Relaxed structures: YNiSi

In YNiSi, one Ni atom in 10 was replaced by Co or Cu. All runs used one cell of 30 atoms, in which the atoms and the lattice relaxed.

YNiSi (I41md), relaxed in HSE03:
{"group": "I4_1md", "cell": {"a": 3.992, "c": 13.555}, "sites": [["Ni", "4a", 0, 0, 0.5868], ["Si", "4a", 0, 0, 0.4179], ["Y", "4a", 0, 0, 0.9995]]}

Co substituting for Ni in YNiSi (I41md), 1 in 10, relaxed in r2SCAN:
30
Lattice="-4.0006 -7.9997 0 -8.0014 3.9999 0 2.0004 -5.9998 -6.7574" pbc="T T T"
Y -5.998 -9.996 -6.756
Y -2.01 -9.998 -6.754
Y -5.992 -6.001 -6.754
Y -2.004 -6.003 -6.756
Y -6.001 -2 -6.745
Si -4.001 -8 -5.687
Si -4.003 -12.001 -5.64
Si -8.007 -7.999 -5.641
Si 0.005 -8.001 -5.641
Si -3.998 -3.998 -5.64
Ni -4.008 -9.991 -4.556
Ni -8.001 -6 -4.553
Ni -3.993 -6.008 -4.556
Ni -0.019 -6.001 -4.545
Ni -3.982 -1.999 -4.545
Y -5.989 -7.991 -3.376
Y -2.013 -8.009 -3.376
Y -5.998 -3.993 -3.356
Y -2 -4 -3.371
Y -6.004 -0.007 -3.356
Si -8.001 -6 -2.269
Si -3.995 -6.004 -2.267
Si -7.994 -2.003 -2.261
Si -4.008 -1.997 -2.261
Si -0.006 -1.996 -2.267
Ni -6 -6.005 -1.172
Ni -9.997 -2.004 -1.174
Co -6.001 -2 -1.201
Ni -2.005 -1.996 -1.174
Ni -6.002 2.005 -1.172

Co substituting for Ni in YNiSi (I41md), 1 in 10, relaxed in PBEsol:
30
Lattice="-3.9608 -7.9159 0 -7.9217 3.958 0 1.9805 -5.937 -6.731" pbc="T T T"
Y -5.941 -1.979 -6.721
Si -3.961 -7.916 -5.657
Si -3.965 -11.876 -5.621
Si -7.93 -7.914 -5.621
Si 0.009 -7.918 -5.621
Si -3.956 -3.956 -5.621
Ni -3.969 -9.888 -4.531
Ni -7.922 -5.937 -4.531
Ni -3.953 -5.943 -4.531
Ni -0.019 -5.939 -4.525
Ni -3.942 -1.977 -4.525
Y -5.931 -7.907 -3.365
Y -1.991 -7.925 -3.365
Y -1.98 -3.958 -3.36
Y -5.937 -3.949 -3.347
Y -5.946 -0.009 -3.347
Si -7.922 -5.937 -2.263
Si -3.956 -5.94 -2.259
Si -7.915 -1.982 -2.256
Si -3.967 -1.976 -2.256
Si -0.005 -1.976 -2.259
Ni -5.94 -5.942 -1.164
Ni -9.898 -1.983 -1.165
Co -5.941 -1.979 -1.185
Ni -1.984 -1.975 -1.165
Ni -5.942 1.984 -1.164
Y -7.916 -3.951 -0.003
Y -3.973 -3.953 0
Y -7.91 -0.005 0
Y -3.967 -0.007 -0.003

Co substituting for Ni in YNiSi (I41md), 1 in 10, relaxed in HSE06:
30
Lattice="-3.9922 -7.9906 0 -7.9841 3.9952 0 1.996 -5.9929 -6.7549" pbc="T T T"
Y -5.985 -9.988 -6.754
Y -2.007 -9.993 -6.751
Y -5.978 -5.988 -6.751
Y -1.999 -5.993 -6.754
Y -5.988 -1.998 -6.74
Si -3.992 -7.991 -5.716
Si -4.001 -11.987 -5.633
Si -7.985 -7.992 -5.636
Si 0.001 -7.989 -5.636
Si -3.984 -3.994 -5.633
Ni -3.999 -9.972 -4.56
Ni -7.984 -5.993 -4.552
Ni -3.986 -6.009 -4.56
Ni -0.021 -5.993 -4.536
Ni -3.971 -1.997 -4.536
Y -5.969 -7.977 -3.379
Y -2.015 -8.004 -3.379
Y -1.996 -3.995 -3.363
Y -5.985 -3.989 -3.346
Y -5.991 -0.007 -3.346
Si -7.984 -5.993 -2.268
Si -3.985 -5.991 -2.269
Si -7.97 -1.997 -2.257
Si -4.006 -1.998 -2.257
Si -0.007 -1.999 -2.269
Ni -5.985 -6.009 -1.166
Ni -9.971 -2.009 -1.175
Co -5.988 -1.998 -1.218
Ni -2.005 -1.986 -1.175
Ni -5.991 2.014 -1.166

Co substituting for Ni in YNiSi (I41md), 1 in 10, relaxed in HSE03:
30
Lattice="-3.9953 -7.9946 0 -7.9905 3.9973 0 1.9976 -5.996 -6.7545" pbc="T T T"
Y -5.989 -9.993 -6.753
Y -2.008 -9.997 -6.75
Y -5.983 -5.993 -6.75
Y -2.001 -5.997 -6.753
Y -5.993 -1.999 -6.74
Si -3.995 -7.995 -5.711
Si -4.002 -11.994 -5.634
Si -7.993 -7.996 -5.636
Si 0.002 -7.994 -5.636
Si -3.989 -3.996 -5.634
Ni -4.002 -9.978 -4.559
Ni -7.991 -5.996 -4.552
Ni -3.989 -6.011 -4.559
Ni -0.02 -5.996 -4.537
Ni -3.975 -1.998 -4.537
Y -5.975 -7.983 -3.377
Y -2.015 -8.007 -3.377
Y -1.998 -3.997 -3.364
Y -5.99 -3.99 -3.346
Y -5.996 -0.008 -3.346
Si -7.991 -5.996 -2.269
Si -3.988 -5.995 -2.269
Si -7.977 -1.999 -2.257
Si -4.008 -1.998 -2.257
Si -0.007 -1.999 -2.269
Ni -5.99 -6.011 -1.167
Ni -9.98 -2.009 -1.174
Co -5.993 -1.999 -1.217
Ni -2.006 -1.989 -1.174
Ni -5.995 2.013 -1.167

Cu substituting for Ni in YNiSi (I41md), 1 in 10, relaxed in r2SCAN:
30
Lattice="-4.0003 -7.9873 0 -8.0001 3.9934 0 1.9999 -5.9903 -6.8011" pbc="T T T"
Y -6.016 -9.987 -6.787
Y -1.985 -9.984 -6.788
Y -6.016 -5.99 -6.788
Y -1.984 -5.988 -6.787
Si -3.997 -11.977 -5.697
Si -8.004 -7.986 -5.688
Si 0.003 -7.988 -5.688
Si -4.004 -3.997 -5.697
Si -4 -7.987 -5.615
Ni -3.997 -10.001 -4.569
Ni -8 -5.991 -4.573
Ni -4.004 -5.974 -4.569
Ni 0.014 -5.989 -4.595
Ni -4.014 -1.999 -4.595
Y -6.01 -7.989 -3.387
Y -1.99 -7.986 -3.387
Y -6.002 -4.001 -3.417
Y -2 -3.994 -3.405
Y -5.998 0.007 -3.417
Si -8 -5.991 -2.278
Si -4.005 -5.986 -2.279
Si -8.028 -1.996 -2.309
Si -3.972 -1.998 -2.309
Si 0.004 -2.001 -2.279
Ni -6.002 -5.968 -1.184
Ni -10.006 -1.981 -1.178
Cu -6 -1.997 -1.157
Ni -1.994 -2.013 -1.178
Ni -5.998 1.974 -1.184
Y -4 -7.987 -0.004

Cu substituting for Ni in YNiSi (I41md), 1 in 10, relaxed in PBEsol:
30
Lattice="-3.9596 -7.9069 0 -7.9188 3.9532 0 1.9796 -5.93 -6.773" pbc="T T T"
Y -5.955 -9.888 -6.76
Y -1.964 -9.886 -6.762
Y -5.955 -5.928 -6.762
Y -1.964 -5.925 -6.76
Si -3.954 -11.857 -5.675
Si -7.918 -7.907 -5.666
Si -0.001 -7.907 -5.666
Si -3.965 -3.957 -5.675
Si -3.96 -7.907 -5.6
Ni -7.919 -5.93 -4.55
Ni 0.015 -5.928 -4.571
Ni -3.975 -1.979 -4.571
Ni -3.955 -9.899 -4.548
Ni -3.965 -5.915 -4.548
Y -5.948 -7.909 -3.374
Y -1.971 -7.905 -3.374
Y -5.943 -3.961 -3.405
Y -1.98 -3.953 -3.395
Y -5.936 0.007 -3.405
Si -7.919 -5.93 -2.27
Si -3.962 -5.926 -2.273
Si -7.944 -1.975 -2.299
Si -3.935 -1.979 -2.299
Si 0.003 -1.981 -2.273
Ni -5.94 -5.909 -1.175
Ni -9.903 -1.961 -1.169
Ni -1.975 -1.993 -1.169
Ni -5.938 1.955 -1.175
Cu -5.939 -1.977 -1.149
Y -3.96 -7.907 -0.007

Cu substituting for Ni in YNiSi (I41md), 1 in 10, relaxed in HSE06:
30
Lattice="-3.9969 -7.9718 0 -7.9932 3.9856 0 1.9982 -5.9787 -6.808" pbc="T T T"
Y -6.016 -9.964 -6.791
Y -1.981 -9.961 -6.791
Y -6.013 -5.982 -6.791
Y -1.977 -5.98 -6.791
Si -3.992 -11.952 -5.71
Si -8.006 -7.968 -5.696
Si 0.012 -7.976 -5.696
Si -4.002 -3.992 -5.71
Si -3.997 -7.972 -5.601
Ni -3.997 -9.986 -4.567
Ni -7.994 -5.979 -4.571
Ni -3.997 -5.957 -4.567
Ni 0.012 -5.977 -4.605
Ni -4.009 -1.995 -4.605
Y -6.008 -7.972 -3.388
Y -1.986 -7.971 -3.388
Y -5.996 -3.99 -3.423
Y -1.998 -3.986 -3.413
Y -5.994 0.003 -3.423
Si -7.994 -5.979 -2.278
Si -4.003 -5.977 -2.281
Si -8.03 -1.991 -2.321
Si -3.96 -1.995 -2.321
Si 0.006 -1.995 -2.281
Ni -5.998 -5.951 -1.188
Ni -9.999 -1.972 -1.179
Cu -5.995 -1.993 -1.154
Ni -1.991 -2.014 -1.179
Ni -5.992 1.965 -1.188
Y -3.997 -7.972 -0.005

Cu substituting for Ni in YNiSi (I41md), 1 in 10, relaxed in HSE03:
30
Lattice="-3.9993 -7.9777 0 -7.9982 3.9886 0 1.9994 -5.9832 -6.807" pbc="T T T"
Y -6.019 -9.973 -6.791
Y -1.982 -9.97 -6.791
Y -6.016 -5.985 -6.791
Y -1.98 -5.983 -6.791
Si -3.994 -11.961 -5.708
Si -8.008 -7.974 -5.695
Si 0.009 -7.981 -5.695
Si -4.005 -3.995 -5.708
Si -3.999 -7.978 -5.603
Ni -3.999 -9.993 -4.567
Ni -7.998 -5.983 -4.572
Ni -4 -5.963 -4.567
Ni 0.012 -5.981 -4.604
Ni -4.011 -1.996 -4.604
Y -6.011 -7.977 -3.388
Y -1.988 -7.978 -3.388
Y -6 -3.994 -3.422
Y -2 -3.989 -3.412
Y -5.997 0.005 -3.422
Si -7.998 -5.983 -2.279
Si -4.004 -5.981 -2.28
Si -8.035 -1.993 -2.32
Si -3.962 -1.996 -2.32
Si 0.005 -1.997 -2.28
Ni -6.001 -5.956 -1.187
Ni -10.005 -1.976 -1.179
Cu -5.999 -1.995 -1.155
Ni -1.993 -2.013 -1.179
Ni -5.996 1.967 -1.187
Y -3.999 -7.978 -0.004
